Relaxed structures from a DFT study of interstitial B in InSb (F-43m)

They can include metastable forms and reference structures, such as a clean host or a free molecule. Learned potentials proposed many of the starting structures, and made any amorphous part.

A periodic cell (1 B, 27 In and 27 Sb atoms, charge -1), relaxed in HSE06:
55
Lattice="9.7811 0 -9.7811 0 9.7811 -9.7811 9.7811 9.7811 0" pbc="T T T"
In 16.472 16.456 -19.43
Sb 14.645 14.638 -18.051
Sb 11.273 11.061 -17.832
Sb 18.204 18.03 -17.663
In 9.729 12.92 -16.367
In 9.715 6.381 -16.038
Sb 11.432 14.527 -14.81
Sb 14.759 17.896 -14.822
Sb 11.438 8.127 -14.594
Sb 8.142 11.445 -14.572
Sb 14.658 11.493 -14.631
Sb 17.759 14.622 -14.565
In 9.809 9.786 -12.989
In 6.537 13.118 -12.957
In 13.089 6.543 -12.936
In 13.136 13.182 -12.946
In 16.128 16.253 -12.932
Sb 11.874 17.588 -11.941
Sb 17.929 11.497 -11.574
Sb 11.407 4.862 -11.388
Sb 8.111 8.133 -11.437
Sb 14.764 8.197 -11.36
Sb 4.87 11.401 -11.441
Sb 11.444 11.47 -11.407
Sb 8.205 14.77 -11.393
Sb 14.44 14.911 -11.162
In 16.238 13.136 -9.934
In 9.749 6.516 -9.792
In 6.47 9.743 -9.797
In 13.072 9.831 -9.778
In 3.099 12.837 -9.757
In 9.787 13.071 -9.772
In 2.155 7.497 -9.07
B 0.519 9.086 -8.725
Sb 8.134 4.845 -8.188
Sb 4.814 8.105 -8.199
Sb 11.426 8.15 -8.202
Sb 8.111 11.414 -8.201
Sb 14.741 11.464 -8.188
Sb 11.321 14.71 -8.056
In 3.33 3.335 -6.576
In 6.482 6.493 -6.577
In 13.041 6.473 -6.589
In 9.782 9.789 -6.594
In 6.473 13.046 -6.575
In 6.588 0.077 -6.521
In 3.383 9.757 -6.401
Sb 8.137 8.144 -4.983
Sb 11.425 11.467 -5.013
Sb 4.901 4.921 -4.848
In 9.791 6.419 -3.479
In 13.192 9.868 -3.534
In 9.81 13.093 -3.354
In 6.527 9.802 -3.341
In 9.962 9.55 -1.073

A periodic cell (1 B, 27 In and 27 Sb atoms, charge -3), relaxed in HSE06:
55
Lattice="9.7811 0 -9.7811 0 9.7811 -9.7811 9.7811 9.7811 0" pbc="T T T"
In 16.379 16.323 -19.391
B 11.569 11.464 -18.084
Sb 14.576 14.6 -18.014
Sb 18.068 18.082 -17.943
In 12.745 10.152 -16.599
In 9.791 6.6 -16.263
In 16.248 13.087 -16.298
In 13.084 16.206 -16.151
In 6.646 9.792 -16.132
Sb 11.468 8.281 -14.713
Sb 14.612 11.386 -14.728
Sb 11.277 14.545 -14.712
Sb 17.966 14.669 -14.667
Sb 14.764 17.861 -14.626
Sb 8.27 11.488 -14.516
In 13.036 13.047 -13.075
In 13.093 19.486 -13.071
In 9.825 3.298 -12.992
In 13.014 6.609 -12.995
In 16.298 9.869 -12.998
In 6.611 6.498 -12.941
In 9.781 9.72 -12.948
Sb 5.095 11.272 -11.516
Sb 11.474 11.385 -11.358
Sb 14.677 14.643 -11.404
Sb 11.417 17.935 -11.432
Sb 11.586 4.784 -11.334
Sb 8.33 7.986 -11.256
Sb 14.746 8.16 -11.345
Sb 18.015 11.428 -11.334
Sb 8.181 14.726 -11.328
In 3.305 6.55 -9.8
In 6.638 9.673 -9.753
In 3.31 12.524 -9.814
In 9.839 13.046 -9.754
In 6.618 3.372 -9.711
In 13.133 9.791 -9.683
In 9.94 6.281 -9.573
In 0.418 10.043 -9.633
Sb 11.502 8.118 -8.056
Sb 4.755 8.321 -8.144
Sb 8.168 11.428 -8.121
Sb 14.793 11.426 -8.061
Sb 11.447 14.716 -8.114
Sb 8.127 4.956 -7.873
Sb 11.387 3.84 -7.672
In 8.937 2.052 -7.59
In 6.318 6.636 -6.56
In 3.298 3.265 -6.494
In 9.789 9.758 -6.496
Sb 8.064 8.188 -4.887
Sb 11.44 11.4 -4.867
Sb 4.851 4.954 -4.831
In 9.716 6.537 -3.283
In 6.577 3.351 -3.246

A periodic cell (1 B, 27 In and 27 Sb atoms, charge -2, net moment 1 μB), relaxed in HSE06:
55
Lattice="9.7811 0 -9.7811 0 9.7811 -9.7811 9.7811 9.7811 0" pbc="T T T"
In 16.372 16.347 -19.43
B 11.506 11.494 -18.063
Sb 14.629 14.602 -18.008
Sb 18.063 18.054 -17.916
In 12.724 10.163 -16.592
In 9.811 6.578 -16.254
In 16.285 13.077 -16.291
In 13.083 16.192 -16.198
In 6.608 9.737 -16.092
Sb 11.471 8.281 -14.715
Sb 14.628 11.378 -14.74
Sb 11.309 14.56 -14.688
Sb 17.983 14.662 -14.657
Sb 14.714 17.832 -14.614
Sb 8.22 11.493 -14.519
In 13.062 13.023 -13.066
In 9.849 3.297 -12.989
In 6.588 6.47 -12.965
In 13.03 6.603 -13.012
In 9.794 9.762 -12.988
In 16.311 9.855 -13.014
In 6.547 13.116 -12.984
In 13.091 19.495 -13.049
Sb 5.036 11.299 -11.458
Sb 14.738 8.168 -11.361
Sb 11.478 11.386 -11.361
Sb 18.049 11.391 -11.359
Sb 14.697 14.624 -11.384
Sb 11.456 17.918 -11.395
Sb 11.571 4.819 -11.331
Sb 8.245 8.079 -11.341
Sb 8.185 14.706 -11.318
In 3.34 6.53 -9.764
In 3.274 12.594 -9.75
In 6.638 3.292 -9.739
In 9.889 6.453 -9.73
In 6.607 9.709 -9.724
In 13.137 9.797 -9.687
In 9.856 13.041 -9.742
In 0.412 10.017 -9.629
Sb 11.503 8.117 -8.082
Sb 4.786 8.296 -8.099
Sb 8.192 11.422 -8.114
Sb 14.807 11.402 -8.051
Sb 11.464 14.703 -8.104
Sb 8.198 4.972 -8.003
Sb 11.173 3.893 -7.684
In 8.809 1.961 -7.602
In 3.321 3.257 -6.496
In 6.415 6.624 -6.506
In 9.833 9.77 -6.499
Sb 8.134 8.193 -4.871
Sb 11.464 11.408 -4.859
Sb 4.88 4.942 -4.835
In 9.742 6.536 -3.241

A periodic cell (1 B, 27 In and 27 Sb atoms, charge +2, net moment 1 μB), relaxed in HSE06:
55
Lattice="9.7811 0 -9.7811 0 9.7811 -9.7811 9.7811 9.7811 0" pbc="T T T"
In 16.433 16.444 -19.534
B 9.774 9.774 -18.322
Sb 14.669 14.664 -18.049
Sb 11.237 11.266 -17.724
Sb 18.078 18.09 -17.667
In 13.066 9.678 -16.167
Sb 14.729 17.866 -14.766
Sb 14.646 11.479 -14.725
Sb 11.474 14.621 -14.743
Sb 17.868 14.699 -14.727
Sb 11.454 8.116 -14.496
Sb 8.111 11.446 -14.488
In 6.517 6.523 -13.02
In 13.055 13.055 -13.011
In 9.786 9.783 -12.95
Sb 11.623 17.722 -11.79
Sb 17.779 11.544 -11.664
Sb 11.358 4.848 -11.4
Sb 8.13 8.138 -11.389
Sb 14.715 8.187 -11.388
Sb 4.836 11.343 -11.394
Sb 11.435 11.433 -11.387
Sb 8.202 14.723 -11.382
Sb 14.685 14.671 -11.386
In 12.922 3.156 -9.794
In 3.257 6.53 -9.769
In 9.772 6.522 -9.779
In 6.518 9.774 -9.766
In 13.049 9.79 -9.777
In 9.798 13.049 -9.773
In 6.522 3.255 -9.747
Sb 8.143 4.891 -8.153
Sb 11.414 8.147 -8.182
Sb 4.862 8.162 -8.152
Sb 8.15 11.418 -8.18
Sb 11.4 14.702 -8.152
Sb 14.672 11.412 -8.148
In 13.058 6.498 -6.615
In 9.785 9.783 -6.579
In 6.505 13.065 -6.611
In 3.266 3.292 -6.548
In 6.47 6.497 -6.546
In 6.492 0.143 -6.395
In 9.63 3.309 -6.383
In 0.12 6.497 -6.379
Sb 8.133 8.142 -4.986
Sb 11.408 11.418 -4.967
Sb 4.884 4.876 -4.874
In 13.15 9.809 -3.465
In 9.724 6.425 -3.445
In 6.446 9.737 -3.406
In 9.796 13.108 -3.401
In 6.45 3.339 -3.118
In 3.331 6.458 -3.146
In 9.856 9.726 -0.986

A periodic cell (1 B, 27 In and 27 Sb atoms, charge +1), relaxed in DD-RSH-CAM:
55
Lattice="9.7811 0 -9.7811 0 9.7811 -9.7811 9.7811 9.7811 0" pbc="T T T"
In 18.595 18.26 -18.898
Sb 11.187 11.164 -18.288
Sb 14.483 14.47 -17.899
Sb 17.012 17.215 -17.013
In 13.019 16.284 -16.283
In 9.792 6.399 -16.108
Sb 11.42 8.205 -14.702
Sb 14.658 11.36 -14.682
Sb 8.215 11.486 -14.652
Sb 11.368 14.643 -14.688
Sb 14.612 17.91 -14.586
Sb 17.927 14.527 -14.536
In 13.084 13.077 -13.073
In 6.541 6.505 -13.004
In 9.817 9.813 -13.028
Sb 11.483 4.964 -11.455
Sb 5.02 11.528 -11.457
Sb 8.182 8.175 -11.433
Sb 14.729 8.22 -11.418
Sb 11.44 11.472 -11.424
Sb 14.698 14.655 -11.373
Sb 11.43 18.293 -11.433
Sb 18.302 11.254 -11.298
Sb 8.234 14.846 -11.349
In 3.268 6.686 -9.861
In 6.714 3.217 -9.816
In 16.029 6.334 -9.784
In 9.846 6.572 -9.818
In 6.581 9.841 -9.82
In 13.056 9.818 -9.802
In 9.805 13.085 -9.784
Sb 8.208 4.955 -8.193
Sb 4.951 8.212 -8.198
Sb 11.467 8.177 -8.162
Sb 8.187 11.458 -8.163
Sb 14.7 11.496 -8.23
Sb 11.387 14.835 -8.231
In 9.792 3.194 -6.681
In 3.206 9.805 -6.666
In 3.313 3.435 -6.65
In 6.57 6.584 -6.558
In 9.856 9.845 -6.561
In 6.52 13.015 -6.504
In 6.34 0.213 -6.329
Sb 11.519 11.522 -5.02
Sb 4.949 4.966 -4.931
Sb 8.214 8.215 -4.948
In 3.349 0.189 -3.313
In 6.644 3.437 -3.265
In 3.328 6.604 -3.308
In 9.868 6.679 -3.262
In 0.147 3.217 -3.237
In 6.665 9.832 -3.237
B 0.335 0.144 -0.428
In 3.157 3.142 -0.096

A periodic cell (1 B, 27 In and 27 Sb atoms, net moment 1 μB), relaxed in DD-RSH-CAM:
55
Lattice="9.7811 0 -9.7811 0 9.7811 -9.7811 9.7811 9.7811 0" pbc="T T T"
Sb 11.125 11.074 -18.291
Sb 14.389 14.428 -17.855
Sb 17.037 17.291 -17.111
In 16.276 13.026 -16.28
In 9.725 6.429 -16.11
Sb 11.396 8.195 -14.7
Sb 14.66 11.335 -14.672
Sb 11.378 14.632 -14.733
Sb 8.21 11.541 -14.626
Sb 14.676 17.943 -14.633
Sb 17.928 14.502 -14.525
In 13.06 6.585 -13.075
In 13.083 13.083 -13.088
In 6.54 6.502 -13.028
In 9.806 9.831 -13.04
In 6.757 13.34 -12.942
Sb 11.494 18.345 -11.479
Sb 11.449 4.921 -11.44
Sb 8.173 8.182 -11.44
Sb 14.662 8.23 -11.417
Sb 11.41 11.512 -11.427
Sb 5.04 11.612 -11.449
Sb 14.713 14.648 -11.383
Sb 18.283 11.156 -11.219
Sb 8.313 15.079 -11.221
In 3.273 6.698 -9.9
In 6.702 3.187 -9.803
In 9.832 6.57 -9.818
In 6.569 9.87 -9.84
In 13.029 9.865 -9.793
In 9.812 13.155 -9.768
In 15.875 6.324 -9.737
In 9.03 17.653 -9.439
Sb 8.204 4.939 -8.189
Sb 4.953 8.221 -8.215
Sb 11.448 8.195 -8.165
Sb 8.178 11.498 -8.181
Sb 14.672 11.523 -8.193
Sb 11.407 14.886 -8.199
In 9.804 3.155 -6.701
In 3.194 9.795 -6.663
In 3.314 3.482 -6.596
In 6.571 6.597 -6.563
In 9.855 9.895 -6.569
In 13.018 6.543 -6.485
In 6.438 0.235 -6.391
Sb 8.226 8.235 -4.964
Sb 11.517 11.547 -4.991
Sb 4.982 4.995 -4.882
In 3.444 0.226 -3.348
In 9.948 6.713 -3.315
In 0.082 3.147 -3.178
In 6.657 9.803 -3.219
B 10.073 9.781 -0.37
In 3.091 3.074 -0.057

A periodic cell (1 B, 27 In and 27 Sb atoms, charge +3), relaxed in DD-RSH-CAM:
55
Lattice="9.7811 0 -9.7811 0 9.7811 -9.7811 9.7811 9.7811 0" pbc="T T T"
B 9.774 9.886 -18.036
Sb 14.757 14.725 -17.975
Sb 11.301 11.336 -17.799
Sb 18.086 18.084 -17.798
Sb 11.484 14.628 -14.759
Sb 14.758 17.89 -14.774
Sb 14.648 11.48 -14.722
Sb 17.902 14.71 -14.715
Sb 11.435 8.14 -14.546
Sb 8.114 11.434 -14.528
In 6.536 6.537 -13.037
In 9.79 9.79 -12.97
In 13.034 13.044 -13.023
Sb 11.608 17.692 -11.704
Sb 17.764 11.496 -11.562
Sb 11.322 4.856 -11.423
Sb 8.139 8.15 -11.403
Sb 14.65 8.198 -11.439
Sb 4.838 11.299 -11.396
Sb 11.42 11.436 -11.394
Sb 8.21 14.665 -11.419
Sb 14.686 14.672 -11.437
In 9.766 6.536 -9.784
In 6.54 9.765 -9.756
In 13.019 9.785 -9.783
In 9.792 13.033 -9.755
In 6.465 3.278 -9.738
In 3.298 6.471 -9.747
Sb 8.109 4.919 -8.181
Sb 4.883 8.142 -8.162
Sb 11.408 8.14 -8.182
Sb 8.159 11.401 -8.164
Sb 14.616 11.426 -8.159
Sb 11.415 14.663 -8.149
In 13.062 6.538 -6.595
In 9.779 9.755 -6.568
In 6.554 13.043 -6.568
In 6.489 0.173 -6.463
In 6.466 6.498 -6.517
In 13.007 13.036 -6.493
In 9.576 3.371 -6.39
In 0.129 6.5 -6.431
In 3.314 9.661 -6.414
Sb 8.135 8.132 -4.96
Sb 4.872 4.856 -4.873
Sb 11.377 11.375 -4.921
In 9.737 6.426 -3.431
In 6.46 9.739 -3.391
In 13.115 9.756 -3.439
In 9.75 13.042 -3.355
In 3.279 6.453 -3.205
In 6.433 3.289 -3.145
In 9.888 9.722 -0.814
In 3.361 3.382 -0.143
In 6.571 6.592 -0.135

A periodic cell (1 B, 27 In and 27 Sb atoms, charge -1), relaxed in DD-RSH-CAM:
55
Lattice="9.7811 0 -9.7811 0 9.7811 -9.7811 9.7811 9.7811 0" pbc="T T T"
In 16.46 16.473 -19.397
Sb 14.618 14.638 -18.069
Sb 11.249 11.038 -17.886
Sb 18.199 18.037 -17.643
In 16.228 13.045 -16.374
In 9.704 6.365 -16.01
Sb 11.407 14.511 -14.817
Sb 14.72 17.919 -14.824
Sb 11.46 8.122 -14.614
Sb 8.136 11.455 -14.558
Sb 14.642 11.492 -14.638
Sb 17.702 14.623 -14.557
In 9.834 9.789 -13.012
In 13.109 6.564 -12.923
In 6.553 13.146 -12.929
In 13.139 13.206 -12.947
In 16.097 16.29 -12.925
Sb 12.019 17.465 -11.952
Sb 8.128 8.137 -11.456
Sb 17.996 11.503 -11.501
Sb 11.412 4.874 -11.4
Sb 14.789 8.22 -11.355
Sb 4.877 11.412 -11.434
Sb 11.45 11.478 -11.414
Sb 8.215 14.806 -11.361
Sb 14.412 14.947 -11.133
In 16.234 13.151 -9.951
In 9.744 6.512 -9.796
In 6.474 9.729 -9.81
In 13.066 9.829 -9.78
In 3.081 12.833 -9.771
In 9.778 13.059 -9.775
In 2.149 7.449 -9.08
B 0.513 9.048 -8.746
Sb 8.127 4.849 -8.183
Sb 4.826 8.052 -8.238
Sb 11.419 8.149 -8.204
Sb 8.095 11.407 -8.207
Sb 14.742 11.474 -8.202
Sb 11.305 14.679 -8.034
In 9.72 3.113 -6.609
In 3.349 3.333 -6.563
In 6.499 6.505 -6.555
In 13.022 6.463 -6.582
In 9.777 9.793 -6.598
In 6.574 0.095 -6.515
In 3.397 9.742 -6.448
Sb 8.143 8.171 -4.954
Sb 11.403 11.486 -5.015
Sb 4.91 4.929 -4.834
In 9.809 6.441 -3.459
In 13.155 9.895 -3.507
In 9.789 13.117 -3.356
In 6.556 9.864 -3.311
In 9.999 9.442 -1.144

A periodic cell (1 B, 27 In and 27 Sb atoms, charge -3), relaxed in DD-RSH-CAM:
55
Lattice="9.7811 0 -9.7811 0 9.7811 -9.7811 9.7811 9.7811 0" pbc="T T T"
In 16.356 16.32 -19.36
B 11.536 11.476 -18.118
Sb 14.525 14.59 -18.008
Sb 18.068 18.101 -17.952
In 12.705 10.179 -16.602
In 9.782 6.604 -16.267
In 16.227 13.092 -16.302
In 6.665 9.805 -16.104
In 13.048 16.186 -16.101
Sb 11.462 8.29 -14.717
Sb 14.593 11.384 -14.73
Sb 11.195 14.501 -14.719
Sb 17.957 14.668 -14.675
Sb 14.772 17.85 -14.626
Sb 8.322 11.531 -14.527
In 13.022 13.064 -13.082
In 13.101 19.492 -13.085
In 9.828 3.312 -12.992
In 13.014 6.623 -13
In 16.295 9.883 -12.996
In 6.614 6.497 -12.928
In 9.776 9.721 -12.937
Sb 5.135 11.252 -11.536
Sb 11.435 17.91 -11.458
Sb 11.488 11.38 -11.353
Sb 14.688 14.628 -11.392
Sb 11.61 4.78 -11.337
Sb 14.754 8.16 -11.342
Sb 18.019 11.435 -11.333
Sb 8.173 14.738 -11.307
Sb 8.346 7.966 -11.237
In 3.317 6.545 -9.795
In 3.319 12.484 -9.843
In 9.846 13.045 -9.758
In 6.656 3.397 -9.681
In 6.653 9.662 -9.736
In 13.155 9.797 -9.673
In 0.435 10.016 -9.676
In 9.972 6.273 -9.558
Sb 4.736 8.342 -8.137
Sb 8.168 11.441 -8.116
Sb 14.82 11.434 -8.053
Sb 11.444 14.72 -8.112
Sb 11.522 8.121 -8.041
Sb 8.185 4.955 -7.814
Sb 11.379 3.861 -7.713
In 8.926 2.004 -7.637
In 6.3 6.629 -6.569
In 3.292 3.255 -6.502
In 9.784 9.753 -6.502
Sb 8.045 8.192 -4.898
Sb 11.429 11.4 -4.869
Sb 4.836 4.952 -4.834
In 6.59 3.369 -3.256
In 9.689 6.545 -3.285

A periodic cell (1 B, 27 In and 27 Sb atoms, charge -2, net moment 1 μB), relaxed in DD-RSH-CAM:
55
Lattice="9.7811 0 -9.7811 0 9.7811 -9.7811 9.7811 9.7811 0" pbc="T T T"
In 16.36 16.353 -19.405
B 11.479 11.504 -18.081
Sb 14.597 14.597 -18.014
Sb 18.064 18.075 -17.915
In 12.694 10.174 -16.595
In 9.801 6.582 -16.255
In 16.27 13.081 -16.3
In 13.055 16.166 -16.164
In 6.629 9.756 -16.057
Sb 14.612 11.375 -14.75
Sb 11.467 8.284 -14.716
Sb 11.243 14.517 -14.695
Sb 17.977 14.654 -14.662
Sb 14.716 17.823 -14.616
Sb 8.271 11.546 -14.527
In 13.05 13.031 -13.075
In 13.09 19.495 -13.06
In 9.854 3.308 -12.986
In 6.586 6.461 -12.961
In 13.026 6.611 -13.006
In 9.792 9.766 -12.982
In 16.301 9.865 -13.017
Sb 5.063 11.282 -11.482
Sb 14.743 8.169 -11.357
Sb 11.492 11.377 -11.354
Sb 18.056 11.385 -11.365
Sb 14.704 14.606 -11.379
Sb 11.469 17.899 -11.407
Sb 11.586 4.814 -11.32
Sb 8.244 8.073 -11.339
Sb 8.178 14.718 -11.298
In 3.354 6.523 -9.76
In 3.288 12.554 -9.765
In 6.664 3.293 -9.73
In 9.897 6.458 -9.726
In 6.614 9.705 -9.712
In 13.153 9.797 -9.671
In 0.422 9.997 -9.652
In 9.862 13.04 -9.748
Sb 11.515 8.111 -8.07
Sb 4.773 8.309 -8.091
Sb 8.194 11.43 -8.111
Sb 11.459 14.709 -8.103
Sb 8.222 4.97 -7.975
Sb 14.83 11.404 -8.042
Sb 11.175 3.918 -7.728
In 8.813 1.94 -7.631
In 3.32 3.256 -6.507
In 6.409 6.629 -6.501
In 9.835 9.769 -6.502
Sb 8.13 8.198 -4.871
Sb 11.461 11.415 -4.862
Sb 4.869 4.947 -4.838
In 6.554 3.355 -3.209
In 9.731 6.535 -3.241

A periodic cell (1 B, 27 In and 27 Sb atoms, charge +2, net moment 1 μB), relaxed in DD-RSH-CAM:
55
Lattice="9.7811 0 -9.7811 0 9.7811 -9.7811 9.7811 9.7811 0" pbc="T T T"
In 16.441 16.452 -19.524
B 9.774 9.771 -18.327
Sb 14.667 14.663 -18.065
Sb 11.232 11.266 -17.723
Sb 18.078 18.092 -17.662
In 13.063 9.683 -16.168
Sb 14.731 17.861 -14.77
Sb 14.647 11.483 -14.727
Sb 11.477 14.621 -14.744
Sb 17.862 14.7 -14.729
Sb 11.458 8.114 -14.492
Sb 8.109 11.449 -14.483
In 6.515 6.523 -13.018
In 9.786 9.783 -12.951
In 13.057 13.058 -13.01
Sb 11.632 17.716 -11.802
Sb 17.777 11.548 -11.667
Sb 11.361 4.844 -11.397
Sb 8.13 8.137 -11.389
Sb 14.72 8.184 -11.384
Sb 4.833 11.344 -11.39
Sb 11.436 11.432 -11.387
Sb 8.2 14.727 -11.378
Sb 14.686 14.671 -11.379
In 12.911 3.146 -9.785
In 3.253 6.533 -9.769
In 9.774 6.522 -9.781
In 6.518 9.775 -9.767
In 13.049 9.789 -9.778
In 9.797 13.049 -9.774
In 6.526 3.253 -9.744
Sb 8.146 4.892 -8.153
Sb 11.415 8.146 -8.182
Sb 4.861 8.165 -8.151
Sb 8.15 11.418 -8.18
Sb 11.397 14.702 -8.153
Sb 14.671 11.41 -8.148
In 13.061 6.494 -6.619
In 9.785 9.783 -6.579
In 6.501 13.069 -6.617
In 3.264 3.292 -6.549
In 6.469 6.497 -6.548
In 6.492 0.144 -6.394
In 9.633 3.308 -6.383
In 0.119 6.498 -6.378
Sb 8.132 8.142 -4.986
Sb 11.407 11.418 -4.965
Sb 4.884 4.874 -4.874
In 13.156 9.811 -3.469
In 9.723 6.423 -3.446
In 6.444 9.738 -3.407
In 9.795 13.112 -3.402
In 6.448 3.341 -3.112
In 3.334 6.456 -3.141
In 9.858 9.721 -0.993

A periodic cell (27 In and 27 Sb atoms), relaxed in HSE06:
54
Lattice="9.7811 0 -9.7811 0 9.7811 -9.7811 9.7811 9.7811 0" pbc="T T T"
Sb 11.419 11.424 -17.96
Sb 14.69 14.689 -17.949
Sb 17.952 17.95 -17.942
Sb 11.412 8.166 -14.683
Sb 8.162 11.419 -14.683
Sb 14.674 11.418 -14.692
Sb 11.42 14.676 -14.696
Sb 17.934 14.681 -14.683
Sb 14.683 17.934 -14.687
In 13.034 6.53 -13.051
In 13.047 13.049 -13.059
In 6.524 6.524 -13.047
In 9.782 9.787 -13.042
In 6.532 13.041 -13.048
Sb 11.402 4.897 -11.428
Sb 8.149 8.156 -11.416
Sb 14.673 8.152 -11.424
Sb 4.896 11.411 -11.425
Sb 11.416 11.421 -11.423
Sb 17.927 11.409 -11.438
Sb 8.159 14.677 -11.423
Sb 14.674 14.671 -11.421
Sb 11.418 17.928 -11.437
In 9.777 6.522 -9.788
In 6.52 9.785 -9.783
In 13.046 9.787 -9.795
In 9.788 13.048 -9.788
In 16.303 13.035 -9.796
In 13.042 16.303 -9.793
Sb 8.145 4.889 -8.164
Sb 4.888 8.151 -8.161
Sb 11.414 8.153 -8.167
Sb 8.155 11.415 -8.161
Sb 14.672 11.413 -8.159
Sb 11.414 14.676 -8.156
In 6.53 0.009 -6.531
In 9.787 3.265 -6.542
In 0.006 6.528 -6.527
In 6.506 6.508 -6.528
In 13.054 6.528 -6.54
In 3.26 9.791 -6.54
In 9.782 9.777 -6.535
In 13.042 13.042 -6.526
In 6.527 13.052 -6.534
Sb 4.885 4.886 -4.889
Sb 8.146 8.144 -4.913
Sb 11.41 11.406 -4.904
In 9.784 6.518 -3.284
In 6.515 9.777 -3.284
In 13.051 9.782 -3.276
In 9.78 13.041 -3.277
In 3.282 3.289 -0.023
In 6.545 6.545 -0.014
In 9.795 9.79 -0.031

A periodic cell (27 In and 27 Sb atoms), relaxed in DD-RSH-CAM:
54
Lattice="9.7811 0 -9.7811 0 9.7811 -9.7811 9.7811 9.7811 0" pbc="T T T"
Sb 11.409 11.417 -17.958
Sb 14.693 14.679 -17.968
Sb 17.963 17.959 -17.946
In 9.787 6.541 -16.3
In 13.028 9.792 -16.311
Sb 11.409 8.171 -14.665
Sb 8.161 11.414 -14.666
Sb 14.67 11.426 -14.696
Sb 11.428 14.667 -14.711
Sb 17.927 14.68 -14.686
Sb 14.69 17.918 -14.704
In 6.527 6.525 -13.041
In 13.027 6.522 -13.036
In 9.785 9.794 -13.031
In 6.519 13.034 -13.018
In 13.053 13.057 -13.049
Sb 11.427 17.907 -11.456
Sb 11.385 4.884 -11.43
Sb 8.149 8.155 -11.407
Sb 14.673 8.152 -11.425
Sb 4.881 11.388 -11.42
Sb 11.424 11.428 -11.414
Sb 17.916 11.4 -11.441
Sb 8.163 14.675 -11.419
Sb 14.684 14.673 -11.415
In 9.769 6.513 -9.78
In 6.519 9.777 -9.771
In 13.055 9.791 -9.791
In 16.306 13.032 -9.79
In 9.794 13.053 -9.779
In 13.048 16.3 -9.79
Sb 8.14 4.886 -8.155
Sb 11.417 8.148 -8.177
Sb 8.155 11.415 -8.162
Sb 14.672 11.416 -8.15
Sb 4.884 8.148 -8.149
Sb 11.417 14.682 -8.146
In 13.058 6.519 -6.561
In 6.543 0.015 -6.533
In 9.777 3.251 -6.535
In 6.495 6.499 -6.52
In 9.782 9.768 -6.547
In 13.036 13.04 -6.518
In 6.525 13.051 -6.539
Sb 4.877 4.878 -4.87
Sb 8.142 8.142 -4.922
Sb 11.401 11.398 -4.907
In 9.777 6.497 -3.309
In 6.504 9.774 -3.298
In 13.055 9.768 -3.303
In 9.763 13.029 -3.284
In 9.811 9.782 -0.053
In 3.274 3.283 -0.034
In 6.554 6.552 -0.016

A periodic cell (1 B, 27 In and 27 Sb atoms, charge +1), relaxed in HSE06:
55
Lattice="9.7811 0 -9.7811 0 9.7811 -9.7811 9.7811 9.7811 0" pbc="T T T"
In 18.688 18.506 -18.739
Sb 11.263 11.245 -18.298
Sb 14.525 14.518 -17.924
Sb 17.107 17.219 -17.085
In 9.828 6.347 -16.078
Sb 11.416 8.205 -14.7
Sb 14.663 11.367 -14.68
Sb 8.209 11.459 -14.69
Sb 11.377 14.647 -14.692
Sb 14.575 17.904 -14.572
Sb 17.911 14.521 -14.529
In 13.071 13.065 -13.069
In 6.527 6.512 -13.002
In 9.801 9.815 -13.035
Sb 11.472 4.967 -11.469
Sb 4.998 11.5 -11.485
Sb 8.173 8.176 -11.435
Sb 14.719 8.212 -11.409
Sb 11.433 11.457 -11.422
Sb 14.684 14.657 -11.379
Sb 8.215 14.78 -11.396
Sb 11.388 18.277 -11.401
Sb 18.285 11.274 -11.303
In 6.687 3.219 -9.806
In 9.84 6.572 -9.827
In 3.253 6.674 -9.84
In 6.569 9.844 -9.829
In 13.052 9.815 -9.791
In 9.801 13.081 -9.789
Sb 8.204 4.952 -8.202
Sb 4.948 8.209 -8.202
Sb 11.449 8.177 -8.166
Sb 8.18 11.453 -8.171
Sb 14.71 11.462 -8.21
Sb 11.404 14.787 -8.21
In 9.795 3.206 -6.684
In 3.212 9.801 -6.662
In 3.328 3.396 -6.623
In 6.574 6.581 -6.567
In 9.843 9.844 -6.56
In 13.014 6.504 -6.521
In 6.512 13.011 -6.518
In 6.318 0.15 -6.308
Sb 11.5 11.511 -5.006
Sb 4.947 4.97 -4.936
Sb 8.208 8.21 -4.947
In 3.295 0.154 -3.297
In 6.618 3.387 -3.304
In 3.324 6.602 -3.307
In 9.842 6.656 -3.259
In 0.13 3.219 -3.236
In 6.652 9.813 -3.233
B 0.365 0.225 -0.414
In 3.217 3.202 -0.118
In 6.318 6.354 -0.035

A periodic cell (1 B, 27 In and 27 Sb atoms, charge -1), relaxed in HSE06:
55
Lattice="9.7811 0 -9.7811 0 9.7811 -9.7811 9.7811 9.7811 0" pbc="T T T"
In 16.483 16.456 -19.431
Sb 14.656 14.634 -18.056
Sb 11.276 11.068 -17.816
Sb 18.203 18.034 -17.654
In 9.729 12.926 -16.355
In 9.721 6.377 -16.039
Sb 11.441 14.525 -14.804
Sb 14.778 17.881 -14.826
Sb 11.443 8.123 -14.59
Sb 8.138 11.447 -14.564
Sb 14.666 11.498 -14.623
Sb 17.767 14.617 -14.561
In 9.81 9.784 -12.989
In 6.529 13.117 -12.954
In 13.085 6.531 -12.935
In 13.142 13.182 -12.931
In 16.141 16.243 -12.922
Sb 11.822 17.647 -11.949
Sb 17.905 11.511 -11.59
Sb 11.408 4.851 -11.382
Sb 8.118 8.132 -11.432
Sb 14.764 8.183 -11.362
Sb 4.865 11.394 -11.442
Sb 11.443 11.465 -11.406
Sb 8.206 14.771 -11.398
Sb 14.438 14.92 -11.148
In 16.23 13.135 -9.935
In 9.751 6.511 -9.789
In 6.474 9.748 -9.797
In 13.071 9.822 -9.782
In 9.788 13.074 -9.776
In 3.105 12.833 -9.748
In 2.153 7.515 -9.088
B 0.515 9.098 -8.714
Sb 8.132 4.838 -8.188
Sb 4.809 8.111 -8.203
Sb 11.429 8.142 -8.2
Sb 8.116 11.414 -8.202
Sb 14.738 11.456 -8.192
Sb 11.324 14.721 -8.073
In 3.322 3.335 -6.589
In 6.472 6.487 -6.589
In 13.049 6.467 -6.591
In 9.783 9.784 -6.598
In 6.48 13.046 -6.572
In 6.587 0.082 -6.518
In 3.389 9.761 -6.388
Sb 8.131 8.136 -4.998
Sb 11.432 11.459 -5.022
Sb 4.894 4.913 -4.854
In 13.211 9.86 -3.555
In 9.79 6.42 -3.486
In 9.823 13.084 -3.358
In 6.522 9.781 -3.348
In 9.931 9.595 -1.045
